Relaxed structures: LiH2N

Sheets with different numbers of (010) layers were taken from layered LiH2N, stacked as in the bulk. Indices refer to the conventional cell of the ordered crystal (C2/c). Each sheet stands free in vacuum, and its atoms and in-plane lattice relaxed.

LiH2N (C2/c), relaxed in HSE06+D3 (VASP) (doubtful: two programs disagree under rVV10):
{"group": "C2/c", "cell": {"a": 3.392, "b": 10.274, "c": 3.707, "beta": 97.26}, "sites": [["H", "8f", 0.1983, 0.0858, 0.3821], ["Li", "4e", 0, 0.2356, 0.75], ["N", "4e", 0, 0.1496, 0.25]]}

LiH2N (C2/c), relaxed in rVV10 (VASP) (doubtful: two programs disagree under rVV10):
{"group": "C2/c", "cell": {"a": 3.38, "b": 10.278, "c": 3.8, "beta": 97.09}, "sites": [["H", "8f", 0.2069, 0.084, 0.3702], ["Li", "4e", 0, 0.2309, 0.75], ["N", "4e", 0, 0.1486, 0.25]]}

LiH2N (C2/c), relaxed in r2SCAN+D3(BJ) (our DFT code) (doubtful: two programs disagree under rVV10):
{"group": "C2/c", "cell": {"a": 3.376, "b": 10.12, "c": 3.751, "beta": 97.26}, "sites": [["H", "8f", 0.2015, 0.0834, 0.3766], ["Li", "4e", 0, 0.2333, 0.75], ["N", "4e", 0, 0.1486, 0.25]]}

A sheet of LiH2N (C2/c), 1 layer, relaxed in HSE06+D3 (VASP):
8
Lattice="3.7165 0.0001 0 -0.4149 3.3383 0 0 0 16.4102" pbc="T T F"
H 3.159 0.691 6.505
H 2.001 2.647 6.505
N 2.787 0 7.156
Li 0.929 0 8.026
Li 2.58 1.669 8.385
N 0.722 1.669 9.254
H 0.351 0.978 9.905
H 1.093 2.361 9.905

A sheet of LiH2N (C2/c), 1 layer, relaxed in rVV10 (VASP):
8
Lattice="3.7994 0.0084 0 -0.4168 3.3186 0 0 0 16.4102" pbc="T T F"
H 3.182 0.724 6.491
H 2.1 2.607 6.491
N 2.85 0.006 7.147
Li 0.95 0.002 7.978
Li 2.641 1.666 8.433
N 0.741 1.661 9.263
H 0.408 0.944 9.919
H 1.074 2.379 9.919

A sheet of LiH2N (C2/c), 1 layer, relaxed in r2SCAN+D3(BJ) (our DFT code):
8
Lattice="3.761 -0.0007 0 -0.4206 3.328 0 0 0 16.4102" pbc="T T F"
H 3.178 0.697 6.513
H 2.043 2.63 6.513
N 2.821 -0.001 7.166
Li 0.94 0 8.01
Li 2.61 1.663 8.4
N 0.73 1.664 9.244
H 0.372 0.967 9.897
H 1.088 2.361 9.897

A sheet of LiH2N (C2/c), 1 layer, relaxed in optB88-vdW (CP2K):
8
Lattice="3.8744 -0.0011 0 -0.4336 3.3412 0 0 0 16.4102" pbc="T T F"
H 3.227 0.725 6.49
H 2.151 2.614 6.49
N 2.906 -0.001 7.155
Li 0.969 0 7.934
Li 2.689 1.67 8.476
N 0.752 1.67 9.256
H 0.43 0.944 9.92
H 1.073 2.396 9.92

A sheet of LiH2N (C2/c), 2 layers, relaxed in HSE06+D3 (VASP):
16
Lattice="3.7013 -0.0056 0 -0.418 3.3614 0 0 0 21.5987" pbc="T T F"
H 3.166 0.676 6.496
H 1.968 2.677 6.496
N 2.776 -0.004 7.147
Li 0.925 -0.001 8.039
Li 2.567 1.677 8.345
N 0.716 1.679 9.231
H 0.317 1.008 9.887
H 1.116 2.35 9.887
H 2.168 1.006 11.712
H 2.966 2.347 11.712
N 2.567 1.677 12.368
Li 0.716 1.679 13.254
Li 2.776 -0.004 13.56
N 0.925 -0.001 14.452
H 1.315 0.679 15.103
H 0.117 2.68 15.103

A sheet of LiH2N (C2/c), 2 layers, relaxed in rVV10 (VASP):
16
Lattice="3.8007 0.0093 0 -0.4159 3.3259 0 0 0 21.5987" pbc="T T F"
H 3.188 0.722 6.468
H 2.097 2.618 6.468
N 2.851 0.007 7.125
Li 0.95 0.002 7.96
Li 2.643 1.67 8.401
N 0.742 1.665 9.234
H 0.392 0.96 9.896
H 1.093 2.371 9.896
H 2.292 0.965 11.702
H 2.993 2.375 11.702
N 2.643 1.67 12.364
Li 0.742 1.665 13.198
Li 2.851 0.007 13.639
N 0.95 0.002 14.474
H 1.288 0.718 15.13
H 0.197 2.613 15.13

A sheet of LiH2N (C2/c), 2 layers, relaxed in r2SCAN+D3(BJ) (our DFT code):
16
Lattice="3.7563 -0.0016 0 -0.4207 3.3359 0 0 0 21.5987" pbc="T T F"
H 3.183 0.692 6.562
H 2.031 2.642 6.562
N 2.817 -0.001 7.216
Li 0.939 0 8.069
Li 2.607 1.667 8.435
N 0.729 1.668 9.284
H 0.349 0.987 9.943
H 1.108 2.348 9.943
H 2.227 0.986 11.655
H 2.986 2.347 11.655
N 2.607 1.667 12.315
Li 0.729 1.668 13.163
Li 2.817 -0.001 13.53
N 0.939 0 14.382
H 1.305 0.693 15.036
H 0.153 2.642 15.036

A sheet of LiH2N (C2/c), 2 layers, relaxed in optB88-vdW (CP2K):
16
Lattice="3.8757 -0.001 0 -0.4335 3.3503 0 0 0 21.5987" pbc="T T F"
H 3.234 0.722 6.497
H 2.146 2.627 6.497
N 2.907 -0.001 7.163
Li 0.969 0 7.947
Li 2.69 1.674 8.465
N 0.752 1.675 9.251
H 0.411 0.962 9.922
H 1.093 2.388 9.922
H 2.349 0.961 11.677
H 3.031 2.388 11.677
N 2.69 1.674 12.348
Li 0.752 1.675 13.133
Li 2.907 -0.001 13.651
N 0.969 0 14.436
H 1.296 0.723 15.101
H 0.208 2.627 15.101

A sheet of LiH2N (C2/c), 3 layers, relaxed in HSE06+D3 (VASP) (doubtful: two programs disagree under rVV10):
24
Lattice="3.7134 -0.0036 0 -0.4177 3.349 0 0 0 26.7872" pbc="T T F"
H 3.165 0.684 6.55
H 1.988 2.66 6.55
N 2.785 -0.003 7.2
Li 0.928 -0.001 8.076
Li 2.576 1.672 8.412
N 0.72 1.674 9.283
H 0.33 0.997 9.938
H 1.109 2.35 9.938
H 2.18 0.999 11.707
H 2.972 2.344 11.707
N 2.576 1.672 12.361
Li 0.72 1.674 13.235
Li 2.785 -0.003 13.553
N 0.928 -0.001 14.426
H 1.324 0.672 15.081
H 0.115 2.676 15.081
H 3.175 0.674 16.85
H 1.977 2.67 16.85
N 2.785 -0.003 17.505
Li 0.928 -0.001 18.375
Li 2.576 1.672 18.711
N 0.72 1.674 19.587
H 0.34 0.987 20.237
H 1.099 2.36 20.237

A sheet of LiH2N (C2/c), 3 layers, relaxed in rVV10 (VASP) (doubtful: two programs disagree under rVV10):
24
Lattice="3.8031 0.0075 0 -0.4178 3.3359 0 0 0 26.7872" pbc="T T F"
H 3.194 0.719 6.53
H 2.093 2.628 6.53
N 2.852 0.006 7.186
Li 0.951 0.002 8.024
Li 2.643 1.674 8.45
N 0.742 1.67 9.286
H 0.385 0.969 9.949
H 1.099 2.371 9.949
H 2.282 0.975 11.686
H 3.005 2.373 11.686
N 2.643 1.674 12.349
Li 0.742 1.67 13.187
Li 2.852 0.006 13.6
N 0.951 0.002 14.438
H 1.312 0.701 15.101
H 0.171 2.639 15.101
H 3.209 0.707 16.838
H 2.077 2.64 16.838
N 2.852 0.006 17.501
Li 0.951 0.002 18.337
Li 2.643 1.674 18.764
N 0.742 1.67 19.601
H 0.4 0.957 20.258
H 1.084 2.383 20.258

A sheet of LiH2N (C2/c), 3 layers, relaxed in r2SCAN+D3(BJ) (our DFT code) (doubtful: two programs disagree under rVV10):
24
Lattice="3.747 -0.0026 0 -0.4205 3.3436 0 0 0 26.7872" pbc="T T F"
H 3.181 0.689 6.579
H 2.02 2.651 6.579
N 2.81 -0.002 7.233
Li 0.937 -0.001 8.093
Li 2.6 1.67 8.447
N 0.726 1.671 9.302
H 0.343 0.992 9.962
H 1.11 2.35 9.962
H 2.212 0.994 11.703
H 2.988 2.345 11.703
N 2.6 1.67 12.362
Li 0.726 1.671 13.223
Li 2.81 -0.002 13.564
N 0.937 -0.001 14.425
H 1.325 0.675 15.085
H 0.128 2.667 15.085
H 3.194 0.677 16.825
H 2.006 2.663 16.825
N 2.81 -0.002 17.485
Li 0.937 -0.001 18.34
Li 2.6 1.67 18.694
N 0.726 1.671 19.554
H 0.356 0.981 20.208
H 1.097 2.362 20.208

A sheet of LiH2N (C2/c), 3 layers, relaxed in optB88-vdW (CP2K):
24
Lattice="3.877 -0.0024 0 -0.435 3.3564 0 0 0 26.7872" pbc="T T F"
H 3.235 0.722 6.542
H 2.146 2.631 6.542
N 2.908 -0.002 7.208
Li 0.969 -0.001 7.99
Li 2.69 1.676 8.506
N 0.752 1.678 9.289
H 0.409 0.965 9.96
H 1.094 2.39 9.96
H 2.339 0.97 11.686
H 3.042 2.383 11.686
N 2.69 1.676 12.357
Li 0.752 1.678 13.149
Li 2.908 -0.002 13.638
N 0.969 -0.001 14.43
H 1.321 0.706 15.101
H 0.183 2.649 15.101
H 3.25 0.711 16.827
H 2.13 2.642 16.827
N 2.908 -0.002 17.498
Li 0.969 -0.001 18.281
Li 2.69 1.676 18.797
N 0.752 1.678 19.58
H 0.425 0.954 20.245
H 1.079 2.402 20.245
